Relaxed structures: Fe8Pt

In Fe8Pt, the spins of the Fe atoms were started parallel, alternating in sign from one plane of Fe to the next, or absent. The atoms, the lattice and the sizes of the moments relaxed in each state.

Fe8Pt (I4/mmm), spins ferromagnetic, relaxed in r2SCAN (VASP):
{"group": "I4/mmm", "cell": {"a": 8.721, "c": 2.895}, "sites": [["Fe", "8h", 0.1718, 0.1718, 0.5], ["Fe", "8i", 0, 0.3357, 0], ["Pt", "2a", 0, 0, 0]]}

Fe8Pt (I4/mmm), spins ferromagnetic, relaxed in PBEsol (VASP):
{"group": "I4/mmm", "cell": {"a": 8.561, "c": 2.862}, "sites": [["Fe", "8h", 0.173, 0.173, 0.5], ["Fe", "8i", 0, 0.3357, 0], ["Pt", "2a", 0, 0, 0]]}

Fe8Pt (I4/mmm), no spin, relaxed in r2SCAN (VASP):
{"group": "I4/mmm", "cell": {"a": 7.398, "c": 3.478}, "sites": [["Fe", "8h", 0.1763, 0.1763, 0.5], ["Fe", "8i", 0, 0.3408, 0], ["Pt", "2a", 0, 0, 0]]}

Fe8Pt (I4/mmm), no spin, relaxed in PBEsol (VASP):
{"group": "I4/mmm", "cell": {"a": 7.372, "c": 3.465}, "sites": [["Fe", "8h", 0.1756, 0.1756, 0.5], ["Fe", "8i", 0, 0.3405, 0], ["Pt", "2a", 0, 0, 0]]}
